Relaxed structures: Ga5AlP4As2

One point defect at a time was put into Ga5AlP4As2: P vacancy (site 3 of 4); P vacancy (site 4 of 4); Ga vacancy (site 2 of 5). The perfect cell has 36 atoms. Its lattice was held, and the atoms relaxed.

Ga5AlP4As2 (P3m1), relaxed in PBEsol (VASP):
{"group": "P3m1", "cell": {"a": 3.885, "c": 19.236}, "sites": [["Al", "1b", "1/3", "2/3", 0.3332], ["As", "1b", "1/3", "2/3", 0.461], ["As", "1c", "2/3", "1/3", 0.2873], ["Ga", "1b", "1/3", "2/3", 0.6701], ["Ga", "1b", "1/3", "2/3", 0.9967], ["Ga", "1c", "2/3", "1/3", 0.1598], ["Ga", "1c", "2/3", "1/3", 0.5072], ["Ga", "1c", "2/3", "1/3", 0.8334], ["P", "1b", "1/3", "2/3", 0.1198], ["P", "1b", "1/3", "2/3", 0.7931], ["P", "1c", "2/3", "1/3", 0.6299], ["P", "1c", "2/3", "1/3", 0.9564]]}

A neutral P vacancy (site 3 of 4) in Ga5AlP4As2 (P3m1), 36-atom cell, spin-polarized, relaxed in PBEsol (VASP):
{"group": "P31m", "cell": {"a": 6.729, "c": 19.236}, "sites": [["Al", "3c", 0, 0.3373, 0.668], ["As", "1a", 0, 0, 0.7113], ["As", "2b", "1/3", "2/3", 0.7169], ["As", "3c", 0, 0.3362, 0.5386], ["Ga", "1a", 0, 0, 0.1488], ["Ga", "1a", 0, 0, 0.4938], ["Ga", "1a", 0, 0, 0.8387], ["Ga", "2b", "1/3", "2/3", 0.1659], ["Ga", "2b", "1/3", "2/3", 0.4901], ["Ga", "2b", "1/3", "2/3", 0.8465], ["Ga", "3c", 0, 0.3138, 0.0099], ["Ga", "3c", 0, 0.3282, 0.3263], ["P", "1a", 0, 0, 0.3703], ["P", "2b", "1/3", "2/3", 0.0441], ["P", "2b", "1/3", "2/3", 0.3662], ["P", "3c", 0, 0.3259, 0.2021], ["P", "3c", 0, 0.3261, 0.8851]]}

A neutral P vacancy (site 4 of 4) in Ga5AlP4As2 (P3m1), 36-atom cell, spin-polarized, relaxed in PBEsol (VASP):
{"group": "P31m", "cell": {"a": 6.729, "c": 19.236}, "sites": [["Al", "1a", 0, 0, 0.6681], ["Al", "2b", "1/3", "2/3", 0.6642], ["As", "1a", 0, 0, 0.5395], ["As", "2b", "1/3", "2/3", 0.5348], ["As", "3c", 0, 0.6638, 0.7126], ["Ga", "1a", 0, 0, 0.0026], ["Ga", "1a", 0, 0, 0.3119], ["Ga", "2b", "1/3", "2/3", 0.009], ["Ga", "2b", "1/3", "2/3", 0.3291], ["Ga", "3c", 0, 0.6639, 0.8415], ["Ga", "3c", 0, 0.6723, 0.489], ["Ga", "3c", 0, 0.6857, 0.1732], ["P", "1a", 0, 0, 0.8797], ["P", "2b", "1/3", "2/3", 0.2075], ["P", "2b", "1/3", "2/3", 0.884], ["P", "3c", 0, 0.6733, 0.0485], ["P", "3c", 0, 0.6741, 0.3652]]}

A neutral Ga vacancy (site 2 of 5) in Ga5AlP4As2 (P3m1), 36-atom cell, spin-polarized, relaxed in PBEsol (VASP):
{"group": "P31m", "cell": {"a": 6.729, "c": 19.236}, "sites": [["Al", "1a", 0, 0, 0.6675], ["Al", "2b", "1/3", "2/3", 0.6698], ["As", "1a", 0, 0, 0.5387], ["As", "2b", "1/3", "2/3", 0.5404], ["As", "3c", 0, 0.6691, 0.7156], ["Ga", "1a", 0, 0, 0.3284], ["Ga", "2b", "1/3", "2/3", 0.0054], ["Ga", "2b", "1/3", "2/3", 0.3267], ["Ga", "3c", 0, 0.6653, 0.4919], ["Ga", "3c", 0, 0.6693, 0.1612], ["Ga", "3c", 0, 0.6756, 0.8455], ["P", "1a", 0, 0, 0.2059], ["P", "1a", 0, 0, 0.8926], ["P", "2b", "1/3", "2/3", 0.2032], ["P", "2b", "1/3", "2/3", 0.8814], ["P", "3c", 0, 0.6656, 0.3689], ["P", "3c", 0, 0.6889, 0.039]]}
